Relaxed structures: HgSn2ZnTe4

In HgSn2ZnTe4, every Te atom was replaced by S or Se. Each began in the structure of HgSn2ZnTe4, and the atoms and the lattice relaxed within its symmetry.

HgSn2ZnTe4 (C2/m), relaxed in PBEsol (our DFT code):
{"group": "C2/m", "cell": {"a": 14.108, "b": 4.249, "c": 7.494, "beta": 100.85}, "sites": [["Hg", "2a", 0, 0, 0], ["Sn", "4i", 0.2454, 0.5, 0.2485], ["Te", "4i", 0.114, 0, 0.3888], ["Te", "4i", 0.12, 0.5, 0.8549], ["Zn", "2d", 0, 0.5, 0.5]]}

HgSn2ZnTe4 (C2/m), relaxed in LDA (CP2K):
{"group": "C2/m", "cell": {"a": 14.023, "b": 4.232, "c": 7.45, "beta": 100.77}, "sites": [["Hg", "2a", 0, 0, 0], ["Sn", "4i", 0.2462, 0.5, 0.2489], ["Te", "4i", 0.1143, 0, 0.3881], ["Te", "4i", 0.1204, 0.5, 0.856], ["Zn", "2d", 0, 0.5, 0.5]]}

HgSn2ZnS4 (C2/m), unstable to distortion according to a learned potential, relaxed in SOGGA (VASP):
{"group": "C2/m", "cell": {"a": 13.314, "b": 3.905, "c": 6.474, "beta": 96.47}, "sites": [["Hg", "2a", 0, 0, 0], ["S", "4i", 0.0898, 0.5, 0.8177], ["S", "4i", 0.1358, 0, 0.395], ["Sn", "4i", 0.2464, 0, 0.7579], ["Zn", "2d", 0, 0.5, 0.5]]}

HgSn2ZnS4 (C2/m), unstable to distortion according to a learned potential, relaxed in r2SCAN (our DFT code):
{"group": "C2/m", "cell": {"a": 14.139, "b": 3.976, "c": 6.537, "beta": 96.6}, "sites": [["Hg", "2a", 0, 0, 0], ["S", "4i", 0.0816, 0.5, 0.8098], ["S", "4i", 0.1473, 0, 0.3857], ["Sn", "4i", 0.2422, 0, 0.7519], ["Zn", "2d", 0, 0.5, 0.5]]}

HgSn2ZnS4 (C2/m), unstable to distortion according to a learned potential, relaxed in HSE06 (our DFT code):
{"group": "C2/m", "cell": {"a": 14.371, "b": 3.971, "c": 6.486, "beta": 96.75}, "sites": [["Hg", "2a", 0, 0, 0], ["S", "4i", 0.0807, 0.5, 0.8123], ["S", "4i", 0.1504, 0, 0.3825], ["Sn", "4i", 0.2418, 0, 0.7533], ["Zn", "2d", 0, 0.5, 0.5]]}

HgSn2ZnSe4 (C2/m), unstable to distortion according to a learned potential, relaxed in SOGGA (VASP):
{"group": "C2/m", "cell": {"a": 13.081, "b": 4.017, "c": 7.085, "beta": 100.83}, "sites": [["Hg", "2a", 0, 0, 0], ["Se", "4i", 0.1148, 0, 0.394], ["Se", "4i", 0.115, 0.5, 0.8473], ["Sn", "4i", 0.2461, 0.5, 0.2503], ["Zn", "2d", 0, 0.5, 0.5]]}

HgSn2ZnSe4 (C2/m), unstable to distortion according to a learned potential, relaxed in LDA (CP2K):
{"group": "C2/m", "cell": {"a": 13.074, "b": 4.007, "c": 7.052, "beta": 100.83}, "sites": [["Hg", "2a", 0, 0, 0], ["Se", "4i", 0.1148, 0, 0.3926], ["Se", "4i", 0.1156, 0.5, 0.8484], ["Sn", "4i", 0.2476, 0.5, 0.2516], ["Zn", "2d", 0, 0.5, 0.5]]}
